Orthorhombic Ag6GaBi from first principles

The starting structure is that of Ag3Sn (P-6m2), with Sn replaced by equal parts of Ga and Bi in one ordered arrangement.

How was it computed?
The geometry is from PBE (VASP, 450 eV cutoff) under symmetry constraints. Values from the machine-learned potential SevenNet-0 follow a separate relaxation.

Computing times, on virtual CPUs of a shared server
Method | k-points | One run
PBE (VASP) | 12×4×8 | 3.3 min on 4 CPUs
SevenNet-0 | n/a | under 1 s on 1 CPU
One run is the wall time to compute the 8-atom cell from scratch, at fixed geometry with those k-points, plus any analysis of its bands, orbitals and charges, which differs between methods.

A machine-learned potential finds that this structure, once disturbed, distorts and gains at least 12 meV per atom. The density of states is a broadened average over interpolated bands, and can be 20% or more from the value at the Fermi level itself. The k-mesh alone can make changes of about 3% in the density of states, so its trend here is hardly resolved.

Where are the atoms?
The crystal is orthorhombic (Pmm2). Its primitive cell in JSON:
{"lattice_angstrom": [[3.1644, 0.0, 0.0], [0.0, 9.6418, 0.0], [0.0, 0.0, 5.1985]], "species": ["Ga", "Ag", "Ag", "Ag", "Ag", "Ag", "Ag", "Bi"], "fractional": [[0.0, 0.0, 0.99], [0.0, 0.5, 0.9851], [0.5, 0.2571, 0.8503], [0.5, 0.7429, 0.8503], [0.5, 0.5, 0.4991], [0.0, 0.2677, 0.3341], [0.0, 0.7323, 0.3341], [0.5, 0.0, 0.4903]]}

What does the calculation predict?
Property | Method and value
Formation energy (eV/atom) | PBE gives 0.082, SevenNet-0 gives 0.070
Volume per atom (Å³) | PBE gives 19.83, SevenNet-0 gives 19.91
Density of states at E_F (states/eV per atom) | PBE gives 0.30

It has no band gap in PBE.

What is known of its stability?
At 0 K, SevenNet-0 finds almost no stiffness against one strain. In PBE it is unstable against its elements.